Relaxed structures: HfSnO4

Films of HfSnO4 with (100) faces were cut to different thicknesses. Each has the bulk's composition, and bare surfaces. Indices refer to the conventional cell of the ordered crystal (Cmmm). On the tetragonal axes of the simpler crystal in which Sn and Hf aren't told apart, (100) is of the type {110}. The in-plane lattice was held at the bulk's, and all atoms relaxed.

The (100) surface of HfSnO4 (Cmmm), 6.8 Å film, relaxed in PBEsol (GPAW):
12
Lattice="3.1988 0 0 0 6.8351 0 0 0 19.0471" pbc="T T F"
O 0 0 6.355
Hf 1.599 0 7.487
O 1.599 2.141 7.709
O 1.599 4.695 7.709
Sn 0 3.418 8.088
O 0 0 8.998
O 0 3.418 10.049
Sn 0 0 10.959
O 1.599 1.277 11.338
O 1.599 5.558 11.338
Hf 1.599 3.418 11.56
O 0 3.418 12.692

The (100) surface of HfSnO4 (Cmmm), 10.2 Å film, relaxed in PBEsol (GPAW):
18
Lattice="3.1988 0 0 0 6.8351 0 0 0 22.4406" pbc="T T F"
O 0 0 6.547
O 1.599 2.154 7.627
O 1.599 4.681 7.627
Hf 1.599 0 7.695
Sn 0 3.418 7.894
O 0 0 9.178
O 0 3.418 9.886
Sn 0 0 11.22
O 1.599 1.362 11.22
Hf 1.599 3.418 11.22
O 1.599 5.473 11.22
O 0 3.418 12.554
O 0 0 13.263
Sn 0 3.418 14.547
Hf 1.599 0 14.745
O 1.599 2.154 14.814
O 1.599 4.681 14.814
O 0 0 15.894

The (100) surface of HfSnO4 (Cmmm), 13.6 Å film, relaxed in PBEsol (GPAW):
24
Lattice="3.1988 0 0 0 6.8351 0 0 0 25.8341" pbc="T T F"
O 0 0 6.432
Hf 1.599 0 7.576
O 1.599 2.152 7.681
O 1.599 4.683 7.681
Sn 0 3.418 8.001
O 0 0 9.064
O 0 3.418 9.985
Sn 0 0 11.069
O 1.599 1.339 11.199
O 1.599 5.496 11.199
Hf 1.599 3.418 11.372
O 0 3.418 12.648
O 0 0 13.186
Hf 1.599 0 14.462
O 1.599 2.078 14.635
O 1.599 4.757 14.635
Sn 0 3.418 14.765
O 0 0 15.849
O 0 3.418 16.771
Sn 0 0 17.833
O 1.599 1.266 18.153
O 1.599 5.569 18.153
Hf 1.599 3.418 18.258
O 0 3.418 19.402
